Relaxed structures: MnVO4

Films of MnVO4 with (001) faces were cut to different thicknesses. Each has the bulk's composition, and bare surfaces. Indices refer to the conventional cell of the ordered crystal (P21/c). On the tetragonal axes of the simpler crystal in which V and Mn aren't told apart, (001) is of the type {101}. The in-plane lattice was held at the bulk's, and all atoms relaxed.

The (001) surface of MnVO4 (P21/c), 4.9 Å film, spin-polarized, relaxed in PBE (VASP):
12
Lattice="5.3601 0 0 0 4.5389 0 0 0 16.9358" pbc="T T F"
O 3.571 0.156 6.342
O 0.952 4.278 6.605
Mn 4.958 0.997 7.208
V 2.466 3.729 7.272
O 3.69 2.383 7.618
O 0.998 2.074 8.046
O 2.478 4.343 8.89
O 5.146 0.114 9.318
V 1.01 1.46 9.664
Mn 3.878 3.266 9.728
O 2.525 2.009 10.33
O 5.265 2.425 10.594

The (001) surface of MnVO4 (P21/c), 7.3 Å film, spin-polarized, relaxed in PBE (VASP):
18
Lattice="5.3601 0 0 0 4.5389 0 0 0 19.3804" pbc="T T F"
O 3.579 0.223 6.296
O 0.975 4.235 6.508
Mn 5.039 1.047 7.168
V 2.504 3.744 7.154
O 3.725 2.439 7.515
O 1.049 1.988 8.056
O 2.46 4.388 8.827
O 5.105 0.147 9.097
V 1.168 1.135 9.69
Mn 3.848 3.404 9.69
O 2.591 2.123 10.284
O 5.236 2.421 10.553
O 1.286 0.282 11.324
O 3.971 4.37 11.866
Mn 2.656 1.222 12.213
V 5.192 3.064 12.226
O 1.36 2.574 12.873
O 4.116 2.046 13.084

The (001) surface of MnVO4 (P21/c), 9.8 Å film, spin-polarized, relaxed in PBE (VASP):
24
Lattice="5.3601 0 0 0 4.5389 0 0 0 21.825" pbc="T T F"
O 3.563 0.197 6.431
O 0.961 4.248 6.538
Mn 5.027 1.059 7.209
V 2.429 3.724 7.271
O 3.811 2.48 7.867
O 1.159 2.014 7.998
O 2.417 4.341 8.902
O 5.131 0.173 9.029
V 1.082 1.266 9.638
Mn 3.883 3.331 9.68
O 2.652 1.949 10.42
O 5.353 2.45 10.466
O 1.202 0.18 11.359
O 3.902 4.218 11.405
Mn 2.672 1.061 12.145
V 0.112 3.536 12.187
O 1.423 2.443 12.796
O 4.138 2.071 12.923
O 0.036 4.284 13.827
O 2.743 0.211 13.958
V 4.125 1.454 14.554
Mn 1.527 3.329 14.616
O 0.233 1.979 15.287
O 2.992 2.466 15.394
